Relaxed structures: SnGe2

In SnGe2, one Sn atom in 10 was replaced by Al, As or In. All runs used one cell of 30 atoms, in which the atoms and the lattice relaxed.

SnGe2 (I41/amd), relaxed in r2SCAN+rVV10 (our DFT code):
{"group": "I4_1/amd", "origin": 2, "cell": {"a": 4.207, "c": 17.951}, "sites": [["Ge", "8e", 0, 0.25, 0.2122], ["Sn", "4a", 0, 0.25, 0.875]]}

SnGe2 (I41/amd), relaxed in HSE06 (our DFT code):
{"group": "I4_1/amd", "origin": 2, "cell": {"a": 4.226, "c": 18.026}, "sites": [["Ge", "8e", 0, 0.25, 0.2121], ["Sn", "4a", 0, 0.25, 0.875]]}

Al substituting for Sn in SnGe2 (I41/amd), 1 in 10, relaxed in r2SCAN (our DFT code):
{"group": "I-4", "cell": {"a": 9.388, "c": 17.992}, "sites": [["Al", "2c", 0, 0.5, 0.25], ["Ge", "4e", 0, 0, 0.3373], ["Ge", "4f", 0, 0.5, 0.5871], ["Ge", "8g", 0.0949, 0.3108, 0.1666], ["Ge", "8g", 0.0971, 0.799, 0.0885], ["Ge", "8g", 0.1001, 0.2996, 0.8374], ["Ge", "8g", 0.1008, 0.7977, 0.4113], ["Sn", "2a", 0, 0, 0], ["Sn", "8g", 0.1009, 0.2989, 0.4997], ["Sn", "8g", 0.1031, 0.8013, 0.7512]]}

Al substituting for Sn in SnGe2 (I41/amd), 1 in 10, relaxed in PBEsol (our DFT code):
{"group": "I-4", "cell": {"a": 9.373, "c": 17.962}, "sites": [["Al", "2c", 0, 0.5, 0.25], ["Ge", "4e", 0, 0, 0.3373], ["Ge", "4f", 0, 0.5, 0.5871], ["Ge", "8g", 0.0948, 0.3109, 0.1666], ["Ge", "8g", 0.097, 0.799, 0.0886], ["Ge", "8g", 0.1003, 0.2997, 0.8374], ["Ge", "8g", 0.101, 0.7977, 0.4113], ["Sn", "2a", 0, 0, 0], ["Sn", "8g", 0.1009, 0.2989, 0.4996], ["Sn", "8g", 0.103, 0.8014, 0.7513]]}

Al substituting for Sn in SnGe2 (I41/amd), 1 in 10, relaxed in r2SCAN+rVV10 (our DFT code):
{"group": "I-4", "cell": {"a": 9.348, "c": 17.923}, "sites": [["Al", "2c", 0, 0.5, 0.25], ["Ge", "4e", 0, 0, 0.3373], ["Ge", "4f", 0, 0.5, 0.5871], ["Ge", "8g", 0.0948, 0.3109, 0.1666], ["Ge", "8g", 0.0971, 0.799, 0.0886], ["Ge", "8g", 0.1003, 0.2997, 0.8374], ["Ge", "8g", 0.1009, 0.7978, 0.4113], ["Sn", "2a", 0, 0, 0], ["Sn", "8g", 0.1009, 0.2989, 0.4997], ["Sn", "8g", 0.103, 0.8014, 0.7513]]}

Al substituting for Sn in SnGe2 (I41/amd), 1 in 10, relaxed in HSE06 (our DFT code):
{"group": "I-4", "cell": {"a": 9.391, "c": 18.006}, "sites": [["Al", "2c", 0, 0.5, 0.25], ["Ge", "4e", 0, 0, 0.3373], ["Ge", "4f", 0, 0.5, 0.587], ["Ge", "8g", 0.095, 0.3104, 0.1666], ["Ge", "8g", 0.0972, 0.7991, 0.0884], ["Ge", "8g", 0.1002, 0.2996, 0.8373], ["Ge", "8g", 0.101, 0.7978, 0.4115], ["Sn", "2a", 0, 0, 0], ["Sn", "8g", 0.1008, 0.299, 0.4997], ["Sn", "8g", 0.1029, 0.8014, 0.7512]]}

Al substituting for Sn in SnGe2 (I41/amd), 1 in 10, relaxed in LDA (CP2K):
{"group": "I-4", "cell": {"a": 9.236, "c": 17.667}, "sites": [["Al", "2c", 0, 0.5, 0.25], ["Ge", "4e", 0, 0, 0.3372], ["Ge", "4f", 0, 0.5, 0.5869], ["Ge", "8g", 0.095, 0.3103, 0.1667], ["Ge", "8g", 0.0972, 0.7991, 0.0882], ["Ge", "8g", 0.1003, 0.2997, 0.8372], ["Ge", "8g", 0.1011, 0.7979, 0.4116], ["Sn", "2a", 0, 0, 0], ["Sn", "8g", 0.1007, 0.299, 0.4996], ["Sn", "8g", 0.1028, 0.8013, 0.7512]]}

As substituting for Sn in SnGe2 (I41/amd), 1 in 10, relaxed in r2SCAN (our DFT code):
{"group": "I-4", "cell": {"a": 9.439, "c": 17.956}, "sites": [["As", "2c", 0, 0.5, 0.25], ["Ge", "4e", 0, 0, 0.3369], ["Ge", "4f", 0, 0.5, 0.587], ["Ge", "8g", 0.0945, 0.7986, 0.4119], ["Ge", "8g", 0.0957, 0.2985, 0.838], ["Ge", "8g", 0.0968, 0.3081, 0.1654], ["Ge", "8g", 0.1002, 0.7984, 0.0881], ["Sn", "2a", 0, 0, 0], ["Sn", "8g", 0.1033, 0.2987, 0.5017], ["Sn", "8g", 0.1044, 0.7992, 0.7488]]}

As substituting for Sn in SnGe2 (I41/amd), 1 in 10, relaxed in PBEsol (our DFT code):
{"group": "I-4", "cell": {"a": 9.42, "c": 17.924}, "sites": [["As", "2c", 0, 0.5, 0.25], ["Ge", "4e", 0, 0, 0.3368], ["Ge", "4f", 0, 0.5, 0.587], ["Ge", "8g", 0.094, 0.7984, 0.4118], ["Ge", "8g", 0.0954, 0.2982, 0.8381], ["Ge", "8g", 0.097, 0.3084, 0.1654], ["Ge", "8g", 0.0997, 0.7982, 0.0882], ["Sn", "2a", 0, 0, 0], ["Sn", "8g", 0.1038, 0.2986, 0.5019], ["Sn", "8g", 0.1048, 0.7989, 0.7487]]}

As substituting for Sn in SnGe2 (I41/amd), 1 in 10, relaxed in r2SCAN+rVV10 (our DFT code):
{"group": "I-4", "cell": {"a": 9.399, "c": 17.879}, "sites": [["As", "2c", 0, 0.5, 0.25], ["Ge", "4e", 0, 0, 0.3369], ["Ge", "4f", 0, 0.5, 0.587], ["Ge", "8g", 0.0943, 0.7985, 0.4118], ["Ge", "8g", 0.0955, 0.2983, 0.838], ["Ge", "8g", 0.0968, 0.3083, 0.1654], ["Ge", "8g", 0.0999, 0.7983, 0.0882], ["Sn", "2a", 0, 0, 0], ["Sn", "8g", 0.1035, 0.2986, 0.5018], ["Sn", "8g", 0.1047, 0.7991, 0.7488]]}

As substituting for Sn in SnGe2 (I41/amd), 1 in 10, relaxed in HSE06 (our DFT code):
{"group": "I-4", "cell": {"a": 9.445, "c": 17.957}, "sites": [["As", "2c", 0, 0.5, 0.25], ["Ge", "4e", 0, 0, 0.3368], ["Ge", "4f", 0, 0.5, 0.587], ["Ge", "8g", 0.0944, 0.7986, 0.412], ["Ge", "8g", 0.0958, 0.2985, 0.8378], ["Ge", "8g", 0.0968, 0.3081, 0.1655], ["Ge", "8g", 0.1003, 0.7984, 0.0879], ["Sn", "2a", 0, 0, 0], ["Sn", "8g", 0.1034, 0.2987, 0.5018], ["Sn", "8g", 0.1044, 0.7992, 0.7488]]}

As substituting for Sn in SnGe2 (I41/amd), 1 in 10, relaxed in LDA (CP2K):
{"group": "I-4", "cell": {"a": 9.281, "c": 17.632}, "sites": [["As", "2c", 0, 0.5, 0.25], ["Ge", "4e", 0, 0, 0.3367], ["Ge", "4f", 0, 0.5, 0.5869], ["Ge", "8g", 0.0946, 0.7988, 0.4122], ["Ge", "8g", 0.0958, 0.2984, 0.8378], ["Ge", "8g", 0.0973, 0.3073, 0.1651], ["Ge", "8g", 0.1002, 0.7985, 0.0878], ["Sn", "2a", 0, 0, 0], ["Sn", "8g", 0.1032, 0.2989, 0.5017], ["Sn", "8g", 0.1044, 0.7992, 0.7488]]}

In substituting for Sn in SnGe2 (I41/amd), 1 in 10, relaxed in r2SCAN (our DFT code):
{"group": "I-4", "cell": {"a": 9.426, "c": 18.091}, "sites": [["Ge", "4e", 0, 0, 0.3376], ["Ge", "4f", 0, 0.5, 0.5874], ["Ge", "8g", 0.0987, 0.3018, 0.1631], ["Ge", "8g", 0.0989, 0.8004, 0.0876], ["Ge", "8g", 0.1017, 0.3005, 0.8371], ["Ge", "8g", 0.1026, 0.7996, 0.4124], ["In", "2c", 0, 0.5, 0.25], ["Sn", "2a", 0, 0, 0], ["Sn", "8g", 0.099, 0.3, 0.4991], ["Sn", "8g", 0.0999, 0.8012, 0.7511]]}

In substituting for Sn in SnGe2 (I41/amd), 1 in 10, relaxed in PBEsol (our DFT code):
{"group": "I-4", "cell": {"a": 9.409, "c": 18.056}, "sites": [["Ge", "4e", 0, 0, 0.1626], ["Ge", "4f", 0, 0.5, 0.5877], ["Ge", "8g", 0.0985, 0.8021, 0.4131], ["Ge", "8g", 0.099, 0.3005, 0.3376], ["Ge", "8g", 0.1019, 0.8006, 0.0871], ["Ge", "8g", 0.1027, 0.2996, 0.6623], ["In", "2b", 0, 0, 0.5], ["Sn", "2c", 0, 0.5, 0.25], ["Sn", "8g", 0.099, 0.8, 0.7491], ["Sn", "8g", 0.0998, 0.3013, 0.0012]]}

In substituting for Sn in SnGe2 (I41/amd), 1 in 10, relaxed in r2SCAN+rVV10 (our DFT code):
{"group": "I-4", "cell": {"a": 9.385, "c": 18.018}, "sites": [["Ge", "4e", 0, 0, 0.3377], ["Ge", "4f", 0, 0.5, 0.5875], ["Ge", "8g", 0.0987, 0.3018, 0.1631], ["Ge", "8g", 0.099, 0.8004, 0.0876], ["Ge", "8g", 0.1019, 0.3006, 0.8371], ["Ge", "8g", 0.1027, 0.7996, 0.4123], ["In", "2c", 0, 0.5, 0.25], ["Sn", "2a", 0, 0, 0], ["Sn", "8g", 0.0989, 0.3001, 0.4991], ["Sn", "8g", 0.0998, 0.8013, 0.7511]]}

In substituting for Sn in SnGe2 (I41/amd), 1 in 10, relaxed in HSE06 (our DFT code):
{"group": "I-4", "cell": {"a": 9.429, "c": 18.103}, "sites": [["Ge", "4e", 0, 0, 0.3375], ["Ge", "4f", 0, 0.5, 0.5873], ["Ge", "8g", 0.0988, 0.3016, 0.1631], ["Ge", "8g", 0.099, 0.8005, 0.0875], ["Ge", "8g", 0.1017, 0.3005, 0.837], ["Ge", "8g", 0.1027, 0.7997, 0.4125], ["In", "2c", 0, 0.5, 0.25], ["Sn", "2a", 0, 0, 0], ["Sn", "8g", 0.099, 0.3, 0.4991], ["Sn", "8g", 0.0998, 0.8012, 0.7511]]}

In substituting for Sn in SnGe2 (I41/amd), 1 in 10, relaxed in LDA (CP2K):
{"group": "I-4", "cell": {"a": 9.272, "c": 17.757}, "sites": [["Ge", "4e", 0, 0, 0.3374], ["Ge", "4f", 0, 0.5, 0.5872], ["Ge", "8g", 0.0989, 0.3013, 0.1631], ["Ge", "8g", 0.0991, 0.8006, 0.0873], ["Ge", "8g", 0.1018, 0.3006, 0.8369], ["Ge", "8g", 0.1026, 0.7996, 0.4126], ["In", "2c", 0, 0.5, 0.25], ["Sn", "2a", 0, 0, 0], ["Sn", "8g", 0.0989, 0.3, 0.4991], ["Sn", "8g", 0.0998, 0.8012, 0.7511]]}
